Monoclinic La4Sn3Ge from first principles

La4Sn3Ge was derived from LaSn (Cmcm) by replacing 25% of the Sn by Ge in an ordered pattern.

Method
Structure relaxed by r2SCAN in our DFT code. Also run on that structure: BEEF-vdW (VASP). Relaxed separately: PBEsol (our DFT code) and the machine-learned potential SevenNet-l3i5.

Computing times, on virtual CPUs of a shared AMD EPYC server
Method | k-points | One run
r2SCAN (our DFT code) | 7×6×6 | 3.9 min on 1 CPU
PBEsol (our DFT code) | 7×6×6 | 2.4 min on 1 CPU
BEEF-vdW (VASP) | 7×6×6 | not given
LAK (VASP) | 7×6×6 | not given
SevenNet-l3i5 | n/a | under 1 s on 1 CPU
One run is the wall time to compute the 8-atom cell from scratch, at fixed geometry with those k-points, plus any analysis of its bands, orbitals and charges, which differs between methods.

BEEF-vdW is a GGA with nonlocal correlation for dispersion forces, fitted with surface chemistry in mind. The density of states is a broadened average over interpolated bands, and can be 20% or more from the value at the Fermi level itself.

Properties
Formation energy (eV/atom): r2SCAN gives −0.906, PBEsol gives −0.830, SevenNet-l3i5 gives −0.813
Volume per atom (Å³): r2SCAN gives 31.02, PBEsol gives 29.75, SevenNet-l3i5 gives 31.12
Bulk modulus (GPa): PBEsol gives 64, SevenNet-l3i5 gives 51
Density of states within 0.4 eV of E_F (states/eV per atom): r2SCAN gives 0.72, PBEsol gives 0.79, BEEF-vdW gives 0.83
Shear modulus (GPa): PBEsol gives 35, SevenNet-l3i5 gives 18
Debye temperature from elasticity (K): PBEsol gives 240, SevenNet-l3i5 gives 177

It has no band gap in r2SCAN, and the states at the Fermi level are mainly La d. PBEsol in the program GPAW has no result, as it didn't converge within the allowed steps.

Stability
At 0 K, r2SCAN finds no imaginary vibration at the zone centre. Its r2SCAN energy of mixing from LaSn and LaGe in the Cmcm structure is +19 meV/atom.

Structure
The crystal is monoclinic, Cm (No. 8), with a = 9.616 Å, b = 8.720 Å, c = 6.391 Å, β = 112.2°. Its sites are Ge 2a (0.668, 0, 0.171); Sn 2a (0.168, 0, 0.174), 4b (0.084, 0.258, 0.835); La 2a (0.806, 0, 0.712), 2a (0.306, 0, 0.732), 4b (0.442, 0.251, 0.271).